Relaxed structures: CSe2

Hydrostatic pressure was applied to CSe2. The atoms and the lattice relaxed at each pressure.

CSe2 (Cmce), relaxed in r2SCAN+rVV10 (our DFT code):
{"group": "Cmce", "cell": {"a": 6.566, "b": 5.814, "c": 8.885}, "sites": [["C", "4a", 0, 0, 0], ["Se", "8f", 0, 0.2182, 0.1264]]}

CSe2 (Cmce), at 1.5 GPa, relaxed in r2SCAN+rVV10 (our DFT code):
{"group": "Cmce", "cell": {"a": 6.169, "b": 5.542, "c": 8.744}, "sites": [["C", "4a", 0, 0, 0], ["Se", "8f", 0, 0.2266, 0.1298]]}

CSe2 (Cmce), at 1.5 GPa, relaxed in rVV10 (Quantum ESPRESSO):
{"group": "Cmce", "cell": {"a": 6.126, "b": 5.507, "c": 8.81}, "sites": [["C", "4a", 0, 0, 0], ["Se", "8f", 0, 0.2289, 0.1323]]}

CSe2 (Cmce), at 3 GPa, relaxed in r2SCAN+rVV10 (our DFT code):
{"group": "Cmce", "cell": {"a": 5.957, "b": 5.402, "c": 8.619}, "sites": [["C", "4a", 0, 0, 0], ["Se", "8f", 0, 0.2321, 0.1318]]}

CSe2 (Cmce), at 3 GPa, relaxed in rVV10 (Quantum ESPRESSO):
{"group": "Cmce", "cell": {"a": 5.942, "b": 5.39, "c": 8.678}, "sites": [["C", "4a", 0, 0, 0], ["Se", "8f", 0, 0.2346, 0.1337]]}

CSe2 (Cmce), at 4.5 GPa, relaxed in r2SCAN+rVV10 (our DFT code):
{"group": "Cmce", "cell": {"a": 5.805, "b": 5.301, "c": 8.528}, "sites": [["C", "4a", 0, 0, 0], ["Se", "8f", 0, 0.2364, 0.1332]]}

CSe2 (Cmce), at 4.5 GPa, relaxed in rVV10 (Quantum ESPRESSO):
{"group": "Cmce", "cell": {"a": 5.805, "b": 5.306, "c": 8.569}, "sites": [["C", "4a", 0, 0, 0], ["Se", "8f", 0, 0.239, 0.1348]]}

CSe2 (Cmce), at 6 GPa, relaxed in r2SCAN+rVV10 (our DFT code):
{"group": "Cmce", "cell": {"a": 5.686, "b": 5.224, "c": 8.444}, "sites": [["C", "4a", 0, 0, 0], ["Se", "8f", 0, 0.2401, 0.1342]]}

CSe2 (Cmce), at 6 GPa, relaxed in rVV10 (Quantum ESPRESSO):
{"group": "Cmce", "cell": {"a": 5.699, "b": 5.242, "c": 8.469}, "sites": [["C", "4a", 0, 0, 0], ["Se", "8f", 0, 0.2429, 0.1357]]}
